Crystal record: SiGe2S6 (C2)

This crystal was derived from SiO2 (Cc) by relaxing it anew from a structure of space group P3221, then replacing O by S, then replacing 66.7% of the Si by Ge in an ordered pattern.

How was it computed?
The geometry is from PBEsol (VASP, 500 eV cutoff) under symmetry constraints. Single-point runs followed with the hybrid PBE0 (VASP). Values from the machine-learned potential PET-OMAD-S+D3(BJ) follow a separate relaxation.

Computing times, on virtual CPUs of a shared server
Method | k-points | One run
PBEsol (VASP) | 6×6×4 | not given
r2SCAN (GPAW) | 6×6×4 | 3.7 min on 2 CPUs
PBE0 (VASP) | 3×3×2 | not given
PET-OMAD-S+D3(BJ) | n/a | under 1 s on 1 CPU
One run is the wall time to compute the 9-atom cell from scratch, at fixed geometry with those k-points, plus any analysis of its bands, orbitals and charges, which differs between methods.

The PBE0 k-mesh misses a band edge, which was reached by a step of 0.31 eV along the PBEsol bands. The formation energy's elemental references include the S8 molecule.

Where are the atoms?
data_SiGe2S6
_symmetry_space_group_name_H-M 'C2'
_symmetry_Int_Tables_number 5
_cell_length_a 9.835
_cell_length_b 5.864
_cell_length_c 6.876
_cell_angle_alpha 90
_cell_angle_beta 91.06
_cell_angle_gamma 90
loop_
_atom_site_label
_atom_site_fract_x
_atom_site_fract_y
_atom_site_fract_z
S1 0.1641 0.2206 0.4485
S2 0.4841 0.1451 0.2357
S3 0.3305 0.6337 0.097
Ge1 0.2731 0.2737 0.1685
Si1 0 0.4537 0.5

What is known of its stability?
At 0 K, PET-OMAD-S+D3(BJ) finds no imaginary vibration in a supercell of 72 atoms.

What does the calculation predict?
Band gap (eV): PBEsol gives 1.58, PBE0 gives 3.44
Formation energy (eV/atom): PBEsol gives −0.360, PET-OMAD-S+D3(BJ) gives −0.483
Volume per atom (Å³): PBEsol gives 22.03, PET-OMAD-S+D3(BJ) gives 20.78
Bulk modulus (GPa): PET-OMAD-S+D3(BJ) gives 36

In PBEsol the gap is indirect; the valence edge is mainly S p; the conduction edge is mainly S p and Ge s.